Relaxed structures: NbC

Biaxial strain was applied to NbC in the (001) plane. Positive strain is tensile. The atoms and the rest of the lattice relaxed, so that the only stress is the imposed one.

NbC (Fm-3m), +0.8% biaxial strain in the (001) plane, relaxed in PBEsol (VASP):
{"group": "I4/mmm", "cell": {"a": 3.17, "c": 4.436}, "sites": [["C", "2b", 0, 0, 0.5], ["Nb", "2a", 0, 0, 0]]}

NbC (Fm-3m), +0.8% biaxial strain in the (001) plane, relaxed in optB88-vdW (CP2K):
{"group": "I4/mmm", "cell": {"a": 3.212, "c": 4.494}, "sites": [["C", "2b", 0, 0, 0.5], ["Nb", "2a", 0, 0, 0]]}

NbC (Fm-3m), +1.6% biaxial strain in the (001) plane, relaxed in PBEsol (VASP):
{"group": "I4/mmm", "cell": {"a": 3.196, "c": 4.425}, "sites": [["C", "2b", 0, 0, 0.5], ["Nb", "2a", 0, 0, 0]]}

NbC (Fm-3m), +1.6% biaxial strain in the (001) plane, relaxed in optB88-vdW (CP2K):
{"group": "I4/mmm", "cell": {"a": 3.238, "c": 4.482}, "sites": [["C", "2b", 0, 0, 0.5], ["Nb", "2a", 0, 0, 0]]}

NbC (Fm-3m), +2.4% biaxial strain in the (001) plane, relaxed in PBEsol (VASP):
{"group": "I4/mmm", "cell": {"a": 3.221, "c": 4.414}, "sites": [["C", "2b", 0, 0, 0.5], ["Nb", "2a", 0, 0, 0]]}

NbC (Fm-3m), +2.4% biaxial strain in the (001) plane, relaxed in PBE (GPAW):
{"group": "I4/mmm", "cell": {"a": 3.241, "c": 4.44}, "sites": [["C", "2b", 0, 0, 0.5], ["Nb", "2a", 0, 0, 0]]}

NbC (Fm-3m), +2.4% biaxial strain in the (001) plane, relaxed in r2SCAN (VASP):
{"group": "I4/mmm", "cell": {"a": 3.245, "c": 4.444}, "sites": [["C", "2b", 0, 0, 0.5], ["Nb", "2a", 0, 0, 0]]}

NbC (Fm-3m), +2.4% biaxial strain in the (001) plane, relaxed in optB88-vdW (CP2K):
{"group": "I4/mmm", "cell": {"a": 3.263, "c": 4.47}, "sites": [["C", "2b", 0, 0, 0.5], ["Nb", "2a", 0, 0, 0]]}

NbC (Fm-3m), +2.4% biaxial strain in the (001) plane, other dimensions held, relaxed in PBEsol (VASP):
{"group": "I4/mmm", "cell": {"a": 3.221, "c": 4.448}, "sites": [["C", "2b", 0, 0, 0.5], ["Nb", "2a", 0, 0, 0]]}

NbC (Fm-3m), +2.4% biaxial strain in the (001) plane, other dimensions held, relaxed in optB88-vdW (CP2K):
{"group": "I4/mmm", "cell": {"a": 3.263, "c": 4.507}, "sites": [["C", "2b", 0, 0, 0.5], ["Nb", "2a", 0, 0, 0]]}
